Relaxed structures: Sn3Se

Superlattices of Sn3Se and Sn3Te were built with (001) interfaces. Each has n planes of Se and then n of Te, and n was varied. Each stands free: its atoms and lattice relaxed, so the two kinds of layer share one in-plane lattice. The two pure crystals are given unstrained, in the same structure.

Sn3Se (Pmm2), unstable to distortion according to a learned potential, relaxed in PBEsol (VASP):
{"group": "Pmm2", "cell": {"a": 4.205, "b": 6.01, "c": 4.262}, "sites": [["Se", "1d", 0.5, 0.5, 0.5258], ["Sn", "1a", 0, 0, 0.01], ["Sn", "1b", 0, 0.5, 0.0796], ["Sn", "1c", 0.5, 0, 0.5173]]}

Sn3Se (Pmm2), unstable to distortion according to a learned potential, relaxed in r2SCAN (VASP):
{"group": "Pmm2", "cell": {"a": 4.274, "b": 6.023, "c": 4.359}, "sites": [["Se", "1d", 0.5, 0.5, 0.5118], ["Sn", "1a", 0, 0, 0.0017], ["Sn", "1b", 0, 0.5, 0.1015], ["Sn", "1c", 0.5, 0, 0.5178]]}

Sn3Se (Pmm2), unstable to distortion according to a learned potential, relaxed in rMS-RPBEl (VASP):
{"group": "Pmm2", "cell": {"a": 4.291, "b": 6.023, "c": 4.337}, "sites": [["Se", "1d", 0.5, 0.5, 0.521], ["Sn", "1a", 0, 0, 0.997], ["Sn", "1b", 0, 0.5, 0.104], ["Sn", "1c", 0.5, 0, 0.5108]]}

Sn6TeSe (Pmmm), 1 + 1 superlattice, relaxed in r2SCAN (VASP):
{"group": "Pmmm", "cell": {"a": 4.325, "b": 6.179, "c": 8.612}, "sites": [["Se", "1h", 0.5, 0.5, 0.5], ["Sn", "1b", 0.5, 0, 0], ["Sn", "1d", 0.5, 0, 0.5], ["Sn", "2q", 0, 0, 0.2522], ["Sn", "2r", 0, 0.5, 0.2642], ["Te", "1f", 0.5, 0.5, 0]]}

Sn6TeSe (Pmmm), 1 + 1 superlattice, relaxed in rMS-RPBEl (VASP):
{"group": "Pmmm", "cell": {"a": 4.358, "b": 6.186, "c": 8.528}, "sites": [["Se", "1h", 0.5, 0.5, 0.5], ["Sn", "1b", 0.5, 0, 0], ["Sn", "1d", 0.5, 0, 0.5], ["Sn", "2q", 0, 0, 0.2508], ["Sn", "2r", 0, 0.5, 0.2625], ["Te", "1f", 0.5, 0.5, 0]]}

Sn6TeSe (Pmm2), 2 + 2 superlattice, relaxed in r2SCAN (VASP) (doubtful: the cells may differ in a second way, such as a distortion that only some of them made, so their differences needn't come from the stated change):
{"group": "Pmm2", "cell": {"a": 4.366, "b": 6.093, "c": 17.397}, "sites": [["Se", "1d", 0.5, 0.5, 0.6355], ["Se", "1d", 0.5, 0.5, 0.8739], ["Sn", "1a", 0, 0, 0.0005], ["Sn", "1a", 0, 0, 0.2527], ["Sn", "1a", 0, 0, 0.5062], ["Sn", "1a", 0, 0, 0.7537], ["Sn", "1b", 0, 0.5, 0.0062], ["Sn", "1b", 0, 0.5, 0.2689], ["Sn", "1b", 0, 0.5, 0.5316], ["Sn", "1b", 0, 0.5, 0.7695], ["Sn", "1c", 0.5, 0, 0.132], ["Sn", "1c", 0.5, 0, 0.3803], ["Sn", "1c", 0.5, 0, 0.6299], ["Sn", "1c", 0.5, 0, 0.88], ["Te", "1d", 0.5, 0.5, 0.1245], ["Te", "1d", 0.5, 0.5, 0.3873]]}

Sn3Te (P4/mmm), relaxed in PBEsol (VASP):
{"group": "P4/mmm", "cell": {"a": 4.335, "c": 6.207}, "sites": [["Sn", "1a", 0, 0, 0], ["Sn", "1b", 0, 0, 0.5], ["Sn", "1c", 0.5, 0.5, 0], ["Te", "1d", 0.5, 0.5, 0.5]]}
